Computed properties of Y2B2O4SeS (Cm)

Y2B2O4SeS was derived from YBO2Se (Cmc21) by replacing 50% of the Se by S in an ordered pattern.

How was it computed?
Our DFT code relaxed the cell in HSE06, with our DFT code's soft PAW datasets, plane waves to 420 eV, Gaussian smearing of 0.02 eV. That geometry also served for G0W0@r2SCAN (VASP).

Computing times, on virtual CPUs of a shared AMD EPYC server
Method | k-points | One run
HSE06 (our DFT code) | 5×5×6 | 88 s on 4 CPUs
r2SCAN (our DFT code) | 5×5×6 | 90 s on 1 CPU
r2SCAN+D3(BJ) (our DFT code) | 5×5×6 | 51 s on 1 CPU
LMBJ (VASP) | 5×5×6 | not given
DSH (our DFT code) | 3×3×4 | 1.6 min on 1 CPU
G0W0@r2SCAN (VASP) | 3×3×4 | not given
evGW0@r2SCAN (VASP) | 2×2×3 | not given
G0W0+BSE (VASP) | 5×5×6 | not given
One run is the wall time to compute the 10-atom cell from scratch, at fixed geometry with those k-points, plus any analysis of its bands, orbitals and charges, which differs between methods. One run of DSH (our DFT code) leaves out the run for its permittivity. The time of a method with +BSE in its name includes its semilocal bands and screening, but not the run whose gap it borrows.

The G0W0@r2SCAN gap is rough, as its basis and k-mesh aren't fully converged. The formation energy's elemental references include the S8 molecule.

What does the calculation predict?
Band gap (eV): HSE06 gives 3.56, G0W0@r2SCAN gives 4.51
Formation energy (eV/atom): HSE06 gives −2.681
Volume per atom (Å³): HSE06 gives 18.97

In HSE06 the gap is indirect. The self-consistent evGW0@r2SCAN in the program VASP gives a band gap of 4.80 eV. LDA in the program GPAW disagrees on the band gap, giving 2.41 eV. Excitons were added by the Bethe-Salpeter equation (G0W0+BSE, in VASP), on r2SCAN bands moved rigidly to the gap of G0W0@r2SCAN. In tests, such excitons' binding energies lay 10 to 90% above those of published calculations. The ions are held still. In a polar crystal their screening weakens the real binding, at times severalfold if it is well under 1 eV. The equation's k-mesh and limited bands can put its refractive index 5% off, or 10% near the absorption edge. Too narrow a borrowed gap puts the excitons too low by as much, and an index too high. In G0W0+BSE, the lowest direct exciton's binding energy is 0.80 eV, the lowest bright exciton's energy is 4.23 eV and the mean refractive index at 589 nm is 2.01. The binding energy counts from the smallest direct gap, and that exciton is dark or weak.

What is known of its stability?
At 0 K, HSE06 finds no imaginary vibration at the zone centre. Its HSE06 energy of mixing from YBO2Se and YBO2S in the Cmc21 structure is +6 meV/atom.

Where are the atoms?
{"space_group": "Cm (No. 8)", "abc_angstrom": [16.57, 5.507, 4.157], "angles": [90, 90.08, 90], "sites": [["B", "2a", 0.0407, 0, 0.0888], ["B", "2a", 0.9604, 0, 0.5882], ["O", "2a", 0.0317, 0, 0.4202], ["O", "2a", 0.9689, 0, 0.92], ["O", "2a", 0.1156, 0, 0.9848], ["O", "2a", 0.885, 0, 0.4845], ["S", "2a", 0.302, 0, 0.9933], ["Se", "2a", 0.6928, 0, 0.4917], ["Y", "2a", 0.1823, 0, 0.502], ["Y", "2a", 0.8205, 0, 0.9993]]}